Relaxed structures: Hf2S3Se

One point defect at a time was put into Hf2S3Se: S vacancy (site 3 of 3); S-on-Se antisite; H interstitial. The perfect cell has 24 atoms. Its lattice was held, and the atoms relaxed.

Hf2S3Se (P3m1), relaxed in rev-vdW-DF2 (VASP):
{"group": "P3m1", "cell": {"a": 3.645, "c": 11.874}, "sites": [["Hf", "1a", 0, 0, 0.0089], ["Hf", "1a", 0, 0, 0.4975], ["S", "1b", "1/3", "2/3", 0.3763], ["S", "1c", "2/3", "1/3", 0.128], ["S", "1c", "2/3", "1/3", 0.6188], ["Se", "1b", "1/3", "2/3", 0.8706]]}

A neutral S vacancy (site 3 of 3) in Hf2S3Se (P3m1), 24-atom cell, spin-polarized, relaxed in r2SCAN+D3(BJ) (VASP):
{"group": "P3m1", "cell": {"a": 7.304, "c": 11.907}, "sites": [["Hf", "1b", "1/3", "2/3", 0.0105], ["Hf", "1b", "1/3", "2/3", 0.4938], ["Hf", "3d", 0.3333, 0.1667, 0.0086], ["Hf", "3d", 0.3435, 0.1718, 0.5006], ["S", "1c", "2/3", "1/3", 0.1257], ["S", "1c", "2/3", "1/3", 0.6218], ["S", "3d", 0.1655, 0.331, 0.6132], ["S", "3d", 0.166, 0.332, 0.127], ["S", "3d", 0.5018, 0.0037, 0.3769], ["Se", "1a", 0, 0, 0.873], ["Se", "3d", 0.0013, 0.5007, 0.8736]]}

A neutral S vacancy (site 3 of 3) in Hf2S3Se (P3m1), 24-atom cell, spin-polarized, relaxed in rev-vdW-DF2 (VASP):
{"group": "P3m1", "cell": {"a": 7.29, "c": 11.874}, "sites": [["Hf", "1b", "1/3", "2/3", 0.0107], ["Hf", "1b", "1/3", "2/3", 0.4953], ["Hf", "3d", 0.3333, 0.1667, 0.0084], ["Hf", "3d", 0.3431, 0.1716, 0.5003], ["S", "1c", "2/3", "1/3", 0.1274], ["S", "1c", "2/3", "1/3", 0.6234], ["S", "3d", 0.1653, 0.3306, 0.6157], ["S", "3d", 0.1659, 0.3319, 0.1287], ["S", "3d", 0.5016, 0.0032, 0.3753], ["Se", "1a", 0, 0, 0.87], ["Se", "3d", 0.0015, 0.5007, 0.8707]]}

A neutral S-on-Se antisite in Hf2S3Se (P3m1), 24-atom cell, relaxed in r2SCAN+D3(BJ) (VASP):
{"group": "P3m1", "cell": {"a": 7.304, "c": 11.907}, "sites": [["Hf", "1b", "1/3", "2/3", 0.0076], ["Hf", "1b", "1/3", "2/3", 0.498], ["Hf", "3d", 0.3311, 0.1655, 0.0067], ["Hf", "3d", 0.3333, 0.1666, 0.4975], ["S", "1a", 0, 0, 0.3782], ["S", "1a", 0, 0, 0.8869], ["S", "1c", "2/3", "1/3", 0.1239], ["S", "1c", "2/3", "1/3", 0.6166], ["S", "3d", 0.0003, 0.5002, 0.3785], ["S", "3d", 0.1664, 0.3328, 0.617], ["S", "3d", 0.1672, 0.3344, 0.125], ["Se", "3d", 0.5001, 0.0002, 0.8716]]}

A neutral S-on-Se antisite in Hf2S3Se (P3m1), 24-atom cell, relaxed in rev-vdW-DF2 (VASP):
{"group": "P3m1", "cell": {"a": 7.29, "c": 11.874}, "sites": [["Hf", "1b", "1/3", "2/3", 0.0081], ["Hf", "1b", "1/3", "2/3", 0.4979], ["Hf", "3d", 0.3311, 0.1655, 0.0069], ["Hf", "3d", 0.3333, 0.1666, 0.4975], ["S", "1a", 0, 0, 0.3761], ["S", "1a", 0, 0, 0.8849], ["S", "1c", "2/3", "1/3", 0.126], ["S", "1c", "2/3", "1/3", 0.6186], ["S", "3d", 0.0003, 0.5001, 0.3764], ["S", "3d", 0.1664, 0.3328, 0.6191], ["S", "3d", 0.1671, 0.3343, 0.1271], ["Se", "3d", 0.5001, 0.0002, 0.8691]]}

A neutral H interstitial in Hf2S3Se (P3m1), 24-atom cell, relaxed in r2SCAN+D3(BJ) (VASP):
{"group": "P3m1", "cell": {"a": 7.304, "c": 11.907}, "sites": [["H", "1b", "1/3", "2/3", 0.7207], ["Hf", "1a", 0, 0, 0.0038], ["Hf", "1a", 0, 0, 0.4891], ["Hf", "3d", 0.5002, 0.0005, 0.0037], ["Hf", "3d", 0.5065, 0.0129, 0.4872], ["S", "1b", "1/3", "2/3", 0.1202], ["S", "1b", "1/3", "2/3", 0.6069], ["S", "1c", "2/3", "1/3", 0.362], ["S", "3d", 0.1679, 0.3359, 0.3725], ["S", "3d", 0.3327, 0.1664, 0.1206], ["S", "3d", 0.3347, 0.1673, 0.6095], ["Se", "1c", "2/3", "1/3", 0.8679], ["Se", "3d", 0.1663, 0.3326, 0.8675]]}

A neutral H interstitial in Hf2S3Se (P3m1), 24-atom cell, relaxed in rev-vdW-DF2 (VASP):
{"group": "P3m1", "cell": {"a": 7.29, "c": 11.874}, "sites": [["H", "1b", "1/3", "2/3", 0.7232], ["Hf", "1a", 0, 0, 0.0046], ["Hf", "1a", 0, 0, 0.4887], ["Hf", "3d", 0.5002, 0.0005, 0.0041], ["Hf", "3d", 0.5065, 0.013, 0.4868], ["S", "1b", "1/3", "2/3", 0.1226], ["S", "1b", "1/3", "2/3", 0.6077], ["S", "1c", "2/3", "1/3", 0.3596], ["S", "3d", 0.168, 0.3359, 0.37], ["S", "3d", 0.3329, 0.1665, 0.1231], ["S", "3d", 0.3345, 0.1673, 0.6113], ["Se", "1c", "2/3", "1/3", 0.8656], ["Se", "3d", 0.1661, 0.3321, 0.8653]]}
